Relaxed structures: Sb3TeSe2

In Sb3TeSe2, one Te atom in 8 was replaced by P or S. All runs used one cell of 48 atoms, in which the atoms and the lattice relaxed.

P substituting for Te in Sb3TeSe2 (P-3m1), 1 in 8, relaxed in PBE+D3(BJ) (VASP):
48
Lattice="8.2705 0 0 -4.1352 7.1768 -0.0001 0 -0.0004 22.4242" pbc="T T T"
Se -2.065 5.981 1.136
Se 0.023 2.366 1.185
Se 4.118 2.366 1.185
Se 2.07 6.014 1.294
Sb 6.206 3.545 2.607
Sb -4.114 7.169 2.667
Sb -0.016 7.169 2.667
Sb 2.07 3.299 2.965
Te 6.206 1.174 4.634
P 2.07 1.221 4.69
Te -0.008 4.783 4.659
Te 4.149 4.783 4.659
Sb 0.172 2.27 6.404
Sb 3.969 2.27 6.404
Sb -2.065 5.907 6.674
Sb 2.07 5.938 6.672
Se 6.206 3.579 8.027
Se 2.07 3.559 8.114
Se -4.12 7.174 8.138
Se -0.009 7.174 8.138
Sb 6.206 1.223 10.344
Sb -0.011 4.788 10.33
Sb 4.152 4.788 10.33
Sb 2.07 1.21 10.371
Sb 2.07 5.992 11.938
Sb -0.002 2.416 11.969
Sb 4.143 2.416 11.969
Sb -2.065 5.987 11.964
Se -0.003 0.025 14.225
Se 4.144 0.025 14.225
Se -2.065 3.618 14.235
Se 2.07 3.618 14.234
Sb 2.07 1.216 15.757
Sb 6.206 1.221 15.759
Sb 0.004 4.811 15.761
Sb 4.137 4.811 15.761
Te 0.003 2.422 17.764
Te 4.138 2.422 17.764
Te -2.065 6.012 17.766
Te 2.07 6.011 17.764
Sb 0 0.027 19.811
Sb 4.141 0.027 19.811
Sb -2.065 3.605 19.821
Sb 2.07 3.618 19.818
Se 2.07 1.225 21.302
Se 6.206 1.235 21.312
Se 0.016 4.816 21.316
Se 4.124 4.816 21.316

S substituting for Te in Sb3TeSe2 (P-3m1), 1 in 8, relaxed in PBE+D3(BJ) (VASP):
{"group": "P3m1", "cell": {"a": 8.299, "c": 22.39}, "sites": [["S", "1a", 0, 0, 0.2084], ["Sb", "1a", 0, 0, 0.4632], ["Sb", "1a", 0, 0, 0.7032], ["Sb", "1b", "1/3", "2/3", 0.2973], ["Sb", "1b", "1/3", "2/3", 0.5339], ["Sb", "1c", "2/3", "1/3", 0.1164], ["Sb", "1c", "2/3", "1/3", 0.8841], ["Sb", "3d", 0.0001, 0.5, 0.7033], ["Sb", "3d", 0.1615, 0.323, 0.1219], ["Sb", "3d", 0.1669, 0.3338, 0.8839], ["Sb", "3d", 0.3228, 0.1614, 0.292], ["Sb", "3d", 0.334, 0.167, 0.5349], ["Sb", "3d", 0.5006, 0.0011, 0.4622], ["Se", "1a", 0, 0, 0.95], ["Se", "1b", "1/3", "2/3", 0.0596], ["Se", "1c", "2/3", "1/3", 0.3559], ["Se", "1c", "2/3", "1/3", 0.6355], ["Se", "3d", 0.0007, 0.5004, 0.9506], ["Se", "3d", 0.1656, 0.3312, 0.3631], ["Se", "3d", 0.1666, 0.3333, 0.6353], ["Se", "3d", 0.3309, 0.1654, 0.0521], ["Te", "1b", "1/3", "2/3", 0.7926], ["Te", "3d", 0.3335, 0.1668, 0.7928], ["Te", "3d", 0.5, 0.0001, 0.2077]]}
